Relaxed structures: Hg2Zn3S2Te3

In Hg2Zn3S2Te3, every Zn atom was replaced by Be, Mg or Cd. Each began in the structure of Hg2Zn3S2Te3, and the atoms and the lattice relaxed within its symmetry.

Hg2Zn3S2Te3 (Imm2), relaxed in PBEsol+U (VASP):
{"group": "Imm2", "cell": {"a": 4.173, "b": 4.216, "c": 29.734}, "sites": [["Hg", "2b", 0, 0.5, 0.5161], ["Hg", "2b", 0, 0.5, 0.8938], ["S", "2a", 0, 0, 0.5657], ["S", "2a", 0, 0, 0.7433], ["Te", "2a", 0, 0, 0.154], ["Te", "2a", 0, 0, 0.3323], ["Te", "2a", 0, 0, 0.9544], ["Zn", "2b", 0, 0.5, 0.1034], ["Zn", "2b", 0, 0.5, 0.2818], ["Zn", "2b", 0, 0.5, 0.7053]]}

Hg2Zn3S2Te3 (Imm2), relaxed in BEEF-vdW (VASP):
{"group": "Imm2", "cell": {"a": 4.298, "b": 4.346, "c": 30.997}, "sites": [["Hg", "2a", 0, 0, 0.5153], ["Hg", "2a", 0, 0, 0.8943], ["S", "2b", 0, 0.5, 0.5648], ["S", "2b", 0, 0.5, 0.7435], ["Te", "2b", 0, 0.5, 0.1537], ["Te", "2b", 0, 0.5, 0.3332], ["Te", "2b", 0, 0.5, 0.9544], ["Zn", "2a", 0, 0, 0.1035], ["Zn", "2a", 0, 0, 0.283], ["Zn", "2a", 0, 0, 0.7044]]}

Hg2Zn3S2Te3 (Imm2), relaxed in r2SCAN+SOC (our DFT code):
{"group": "Imm2", "cell": {"a": 4.223, "b": 4.26, "c": 30.153}, "sites": [["Hg", "2a", 0, 0, 0.5149], ["Hg", "2a", 0, 0, 0.8948], ["S", "2b", 0, 0.5, 0.5636], ["S", "2b", 0, 0.5, 0.7439], ["Te", "2b", 0, 0.5, 0.1533], ["Te", "2b", 0, 0.5, 0.3343], ["Te", "2b", 0, 0.5, 0.9544], ["Zn", "2a", 0, 0, 0.1025], ["Zn", "2a", 0, 0, 0.2835], ["Zn", "2a", 0, 0, 0.7047]]}

Hg2Zn3S2Te3 (Imm2), relaxed in HISS (our DFT code):
{"group": "Imm2", "cell": {"a": 4.219, "b": 4.249, "c": 30.06}, "sites": [["Hg", "2a", 0, 0, 0.5143], ["Hg", "2a", 0, 0, 0.8951], ["S", "2b", 0, 0.5, 0.5627], ["S", "2b", 0, 0.5, 0.7443], ["Te", "2b", 0, 0.5, 0.1531], ["Te", "2b", 0, 0.5, 0.3352], ["Te", "2b", 0, 0.5, 0.9544], ["Zn", "2a", 0, 0, 0.1021], ["Zn", "2a", 0, 0, 0.2841], ["Zn", "2a", 0, 0, 0.7047]]}

Hg2Zn3S2Te3 (Imm2), relaxed in LDA (SIESTA):
{"group": "Imm2", "cell": {"a": 4.18, "b": 4.224, "c": 29.717}, "sites": [["Hg", "2b", 0, 0.5, 0.5158], ["Hg", "2b", 0, 0.5, 0.8949], ["S", "2a", 0, 0, 0.5634], ["S", "2a", 0, 0, 0.7437], ["Te", "2a", 0, 0, 0.1533], ["Te", "2a", 0, 0, 0.3341], ["Te", "2a", 0, 0, 0.9547], ["Zn", "2b", 0, 0.5, 0.1021], ["Zn", "2b", 0, 0.5, 0.2826], ["Zn", "2b", 0, 0.5, 0.7055]]}

Hg2Be3S2Te3 (Imm2), unstable to distortion according to a learned potential, relaxed in PBEsol (our DFT code):
{"group": "Imm2", "cell": {"a": 3.925, "b": 3.989, "c": 29.312}, "sites": [["Be", "2a", 0, 0, 0.1092], ["Be", "2a", 0, 0, 0.2765], ["Be", "2a", 0, 0, 0.7049], ["Hg", "2a", 0, 0, 0.5207], ["Hg", "2a", 0, 0, 0.8894], ["S", "2b", 0, 0.5, 0.5749], ["S", "2b", 0, 0.5, 0.7403], ["Te", "2b", 0, 0.5, 0.1567], ["Te", "2b", 0, 0.5, 0.3231], ["Te", "2b", 0, 0.5, 0.9543]]}

Hg2Be3S2Te3 (Imm2), unstable to distortion according to a learned potential, relaxed in BEEF-vdW (VASP):
{"group": "Imm2", "cell": {"a": 3.973, "b": 4.048, "c": 30.348}, "sites": [["Be", "2a", 0, 0, 0.1108], ["Be", "2a", 0, 0, 0.2754], ["Be", "2a", 0, 0, 0.7044], ["Hg", "2a", 0, 0, 0.5214], ["Hg", "2a", 0, 0, 0.8884], ["S", "2b", 0, 0.5, 0.5771], ["S", "2b", 0, 0.5, 0.7396], ["Te", "2b", 0, 0.5, 0.1574], ["Te", "2b", 0, 0.5, 0.3212], ["Te", "2b", 0, 0.5, 0.9542]]}

Hg2Be3S2Te3 (Imm2), unstable to distortion according to a learned potential, relaxed in HSE06 (our DFT code):
{"group": "Imm2", "cell": {"a": 3.951, "b": 4.01, "c": 29.504}, "sites": [["Be", "2a", 0, 0, 0.1094], ["Be", "2a", 0, 0, 0.2769], ["Be", "2a", 0, 0, 0.7046], ["Hg", "2a", 0, 0, 0.5203], ["Hg", "2a", 0, 0, 0.8895], ["S", "2b", 0, 0.5, 0.5746], ["S", "2b", 0, 0.5, 0.7404], ["Te", "2b", 0, 0.5, 0.1567], ["Te", "2b", 0, 0.5, 0.3234], ["Te", "2b", 0, 0.5, 0.9542]]}

Hg2Be3S2Te3 (Imm2), unstable to distortion according to a learned potential, relaxed in HISS (our DFT code):
{"group": "Imm2", "cell": {"a": 3.947, "b": 4.002, "c": 29.315}, "sites": [["Be", "2b", 0, 0.5, 0.1089], ["Be", "2b", 0, 0.5, 0.2774], ["Be", "2b", 0, 0.5, 0.7045], ["Hg", "2b", 0, 0.5, 0.52], ["Hg", "2b", 0, 0.5, 0.8899], ["S", "2a", 0, 0, 0.5738], ["S", "2a", 0, 0, 0.7407], ["Te", "2a", 0, 0, 0.1564], ["Te", "2a", 0, 0, 0.3242], ["Te", "2a", 0, 0, 0.9543]]}

Hg2Mg3S2Te3 (Imm2), relaxed in PBEsol (our DFT code):
{"group": "Imm2", "cell": {"a": 4.402, "b": 4.409, "c": 30.076}, "sites": [["Hg", "2b", 0, 0.5, 0.1022], ["Hg", "2b", 0, 0.5, 0.4884], ["Mg", "2b", 0, 0.5, 0.2937], ["Mg", "2b", 0, 0.5, 0.7143], ["Mg", "2b", 0, 0.5, 0.9037], ["S", "2a", 0, 0, 0.7533], ["S", "2a", 0, 0, 0.9424], ["Te", "2a", 0, 0, 0.1588], ["Te", "2a", 0, 0, 0.3483], ["Te", "2a", 0, 0, 0.545]]}

Hg2Mg3S2Te3 (Imm2), relaxed in BEEF-vdW (VASP):
{"group": "Imm2", "cell": {"a": 4.459, "b": 4.483, "c": 31.112}, "sites": [["Hg", "2a", 0, 0, 0.5126], ["Hg", "2a", 0, 0, 0.8966], ["Mg", "2a", 0, 0, 0.0984], ["Mg", "2a", 0, 0, 0.2846], ["Mg", "2a", 0, 0, 0.706], ["S", "2b", 0, 0.5, 0.5604], ["S", "2b", 0, 0.5, 0.7457], ["Te", "2b", 0, 0.5, 0.1525], ["Te", "2b", 0, 0.5, 0.3385], ["Te", "2b", 0, 0.5, 0.9548]]}

Hg2Mg3S2Te3 (Imm2), relaxed in HSE06 (our DFT code):
{"group": "Imm2", "cell": {"a": 4.413, "b": 4.416, "c": 30.447}, "sites": [["Hg", "2a", 0, 0, 0.5114], ["Hg", "2a", 0, 0, 0.8976], ["Mg", "2a", 0, 0, 0.0969], ["Mg", "2a", 0, 0, 0.2859], ["Mg", "2a", 0, 0, 0.7061], ["S", "2b", 0, 0.5, 0.5579], ["S", "2b", 0, 0.5, 0.7466], ["Te", "2b", 0, 0.5, 0.1519], ["Te", "2b", 0, 0.5, 0.3409], ["Te", "2b", 0, 0.5, 0.9548]]}

Hg2Mg3S2Te3 (Imm2), relaxed in HISS (our DFT code):
{"group": "Imm2", "cell": {"a": 4.397, "b": 4.4, "c": 30.295}, "sites": [["Hg", "2a", 0, 0, 0.1021], ["Hg", "2a", 0, 0, 0.4889], ["Mg", "2a", 0, 0, 0.2939], ["Mg", "2a", 0, 0, 0.7137], ["Mg", "2a", 0, 0, 0.9036], ["S", "2b", 0, 0.5, 0.7531], ["S", "2b", 0, 0.5, 0.9428], ["Te", "2b", 0, 0.5, 0.1584], ["Te", "2b", 0, 0.5, 0.3483], ["Te", "2b", 0, 0.5, 0.5451]]}

Hg2Cd3S2Te3 (Imm2), relaxed in r2SCAN (our DFT code):
{"group": "Imm2", "cell": {"a": 4.47, "b": 4.471, "c": 31.186}, "sites": [["Cd", "2b", 0, 0.5, 0.0957], ["Cd", "2b", 0, 0.5, 0.2897], ["Cd", "2b", 0, 0.5, 0.7047], ["Hg", "2b", 0, 0.5, 0.5095], ["Hg", "2b", 0, 0.5, 0.8996], ["S", "2a", 0, 0, 0.5537], ["S", "2a", 0, 0, 0.7474], ["Te", "2a", 0, 0, 0.1504], ["Te", "2a", 0, 0, 0.3445], ["Te", "2a", 0, 0, 0.9547]]}

Hg2Cd3S2Te3 (Imm2), relaxed in PBEsol (our DFT code):
{"group": "Imm2", "cell": {"a": 4.424, "b": 4.425, "c": 30.943}, "sites": [["Cd", "2a", 0, 0, 0.0958], ["Cd", "2a", 0, 0, 0.2897], ["Cd", "2a", 0, 0, 0.7048], ["Hg", "2a", 0, 0, 0.5096], ["Hg", "2a", 0, 0, 0.8996], ["S", "2b", 0, 0.5, 0.5536], ["S", "2b", 0, 0.5, 0.7474], ["Te", "2b", 0, 0.5, 0.1504], ["Te", "2b", 0, 0.5, 0.3446], ["Te", "2b", 0, 0.5, 0.9546]]}

Hg2Cd3S2Te3 (Imm2), relaxed in PBEsol+U (VASP):
{"group": "Imm2", "cell": {"a": 4.431, "b": 4.433, "c": 30.974}, "sites": [["Cd", "2a", 0, 0, 0.0959], ["Cd", "2a", 0, 0, 0.2898], ["Cd", "2a", 0, 0, 0.7047], ["Hg", "2a", 0, 0, 0.5095], ["Hg", "2a", 0, 0, 0.8996], ["S", "2b", 0, 0.5, 0.5535], ["S", "2b", 0, 0.5, 0.7474], ["Te", "2b", 0, 0.5, 0.1504], ["Te", "2b", 0, 0.5, 0.3446], ["Te", "2b", 0, 0.5, 0.9546]]}

Hg2Cd3S2Te3 (Imm2), relaxed in BEEF-vdW (VASP):
{"group": "Imm2", "cell": {"a": 4.552, "b": 4.562, "c": 31.931}, "sites": [["Cd", "2a", 0, 0, 0.0965], ["Cd", "2a", 0, 0, 0.2894], ["Cd", "2a", 0, 0, 0.7045], ["Hg", "2a", 0, 0, 0.5097], ["Hg", "2a", 0, 0, 0.8992], ["S", "2b", 0, 0.5, 0.5544], ["S", "2b", 0, 0.5, 0.7471], ["Te", "2b", 0, 0.5, 0.1506], ["Te", "2b", 0, 0.5, 0.3438], ["Te", "2b", 0, 0.5, 0.9546]]}

Hg2Cd3S2Te3 (Imm2), relaxed in r2SCAN+SOC (our DFT code):
{"group": "Imm2", "cell": {"a": 4.463, "b": 4.464, "c": 31.15}, "sites": [["Cd", "2b", 0, 0.5, 0.2953], ["Cd", "2b", 0, 0.5, 0.71], ["Cd", "2b", 0, 0.5, 0.9046], ["Hg", "2b", 0, 0.5, 0.1002], ["Hg", "2b", 0, 0.5, 0.4908], ["S", "2a", 0, 0, 0.7524], ["S", "2a", 0, 0, 0.9468], ["Te", "2a", 0, 0, 0.1549], ["Te", "2a", 0, 0, 0.3498], ["Te", "2a", 0, 0, 0.5453]]}

Hg2Cd3S2Te3 (Imm2), relaxed in HSE06 (our DFT code):
{"group": "Imm2", "cell": {"a": 4.461, "b": 4.464, "c": 31.319}, "sites": [["Cd", "2b", 0, 0.5, 0.2954], ["Cd", "2b", 0, 0.5, 0.7097], ["Cd", "2b", 0, 0.5, 0.9044], ["Hg", "2b", 0, 0.5, 0.1003], ["Hg", "2b", 0, 0.5, 0.4911], ["S", "2a", 0, 0, 0.7523], ["S", "2a", 0, 0, 0.9469], ["Te", "2a", 0, 0, 0.1548], ["Te", "2a", 0, 0, 0.3497], ["Te", "2a", 0, 0, 0.5454]]}

Hg2Cd3S2Te3 (Imm2), relaxed in HISS (our DFT code):
{"group": "Imm2", "cell": {"a": 4.434, "b": 4.439, "c": 31.096}, "sites": [["Cd", "2b", 0, 0.5, 0.2954], ["Cd", "2b", 0, 0.5, 0.7097], ["Cd", "2b", 0, 0.5, 0.9046], ["Hg", "2b", 0, 0.5, 0.1002], ["Hg", "2b", 0, 0.5, 0.4911], ["S", "2a", 0, 0, 0.7522], ["S", "2a", 0, 0, 0.9471], ["Te", "2a", 0, 0, 0.1547], ["Te", "2a", 0, 0, 0.3498], ["Te", "2a", 0, 0, 0.5454]]}

Hg2Cd3S2Te3 (Imm2), relaxed in LDA (SIESTA):
{"group": "Imm2", "cell": {"a": 4.39, "b": 4.391, "c": 30.64}, "sites": [["Cd", "2b", 0, 0.5, 0.0959], ["Cd", "2b", 0, 0.5, 0.289], ["Cd", "2b", 0, 0.5, 0.7049], ["Hg", "2b", 0, 0.5, 0.5106], ["Hg", "2b", 0, 0.5, 0.8993], ["S", "2a", 0, 0, 0.5539], ["S", "2a", 0, 0, 0.7471], ["Te", "2a", 0, 0, 0.1504], ["Te", "2a", 0, 0, 0.3441], ["Te", "2a", 0, 0, 0.9549]]}

Hg2Cd3S2Te3 (Imm2), held on the lattice of Hg2Zn3S2Te3, relaxed in r2SCAN (our DFT code):
{"group": "Imm2", "cell": {"a": 4.227, "b": 4.265, "c": 30.223}, "sites": [["Cd", "2b", 0, 0.5, 0.0957], ["Cd", "2b", 0, 0.5, 0.2894], ["Cd", "2b", 0, 0.5, 0.7054], ["Hg", "2b", 0, 0.5, 0.5105], ["Hg", "2b", 0, 0.5, 0.8998], ["S", "2a", 0, 0, 0.5535], ["S", "2a", 0, 0, 0.747], ["Te", "2a", 0, 0, 0.1501], ["Te", "2a", 0, 0, 0.344], ["Te", "2a", 0, 0, 0.9546]]}

Hg2Cd3S2Te3 (Imm2), held on the lattice of Hg2Zn3S2Te3, relaxed in PBEsol (our DFT code):
{"group": "Imm2", "cell": {"a": 4.193, "b": 4.234, "c": 29.963}, "sites": [["Cd", "2b", 0, 0.5, 0.0958], ["Cd", "2b", 0, 0.5, 0.2893], ["Cd", "2b", 0, 0.5, 0.7054], ["Hg", "2b", 0, 0.5, 0.5107], ["Hg", "2b", 0, 0.5, 0.8997], ["S", "2a", 0, 0, 0.5535], ["S", "2a", 0, 0, 0.7469], ["Te", "2a", 0, 0, 0.1502], ["Te", "2a", 0, 0, 0.3438], ["Te", "2a", 0, 0, 0.9545]]}

Hg2Cd3S2Te3 (Imm2), held on the lattice of Hg2Zn3S2Te3, relaxed in BEEF-vdW (VASP):
{"group": "Imm2", "cell": {"a": 4.298, "b": 4.346, "c": 30.996}, "sites": [["Cd", "2a", 0, 0, 0.0964], ["Cd", "2a", 0, 0, 0.2895], ["Cd", "2a", 0, 0, 0.7051], ["Hg", "2a", 0, 0, 0.5104], ["Hg", "2a", 0, 0, 0.8996], ["S", "2b", 0, 0.5, 0.5539], ["S", "2b", 0, 0.5, 0.7468], ["Te", "2b", 0, 0.5, 0.1503], ["Te", "2b", 0, 0.5, 0.3436], ["Te", "2b", 0, 0.5, 0.9544]]}

Hg2Cd3S2Te3 (Imm2), held on the lattice of Hg2Zn3S2Te3, relaxed in HSE06 (our DFT code):
{"group": "Imm2", "cell": {"a": 4.245, "b": 4.276, "c": 30.268}, "sites": [["Cd", "2b", 0, 0.5, 0.0956], ["Cd", "2b", 0, 0.5, 0.2898], ["Cd", "2b", 0, 0.5, 0.7052], ["Hg", "2b", 0, 0.5, 0.51], ["Hg", "2b", 0, 0.5, 0.8999], ["S", "2a", 0, 0, 0.5531], ["S", "2a", 0, 0, 0.7472], ["Te", "2a", 0, 0, 0.1501], ["Te", "2a", 0, 0, 0.3445], ["Te", "2a", 0, 0, 0.9545]]}

Hg2Cd3S2Te3 (Imm2), held on the lattice of Hg2Zn3S2Te3, relaxed in HISS (our DFT code):
{"group": "Imm2", "cell": {"a": 4.219, "b": 4.249, "c": 30.062}, "sites": [["Cd", "2a", 0, 0, 0.0955], ["Cd", "2a", 0, 0, 0.2898], ["Cd", "2a", 0, 0, 0.7053], ["Hg", "2a", 0, 0, 0.51], ["Hg", "2a", 0, 0, 0.8999], ["S", "2b", 0, 0.5, 0.553], ["S", "2b", 0, 0.5, 0.7473], ["Te", "2b", 0, 0.5, 0.1501], ["Te", "2b", 0, 0.5, 0.3446], ["Te", "2b", 0, 0.5, 0.9545]]}
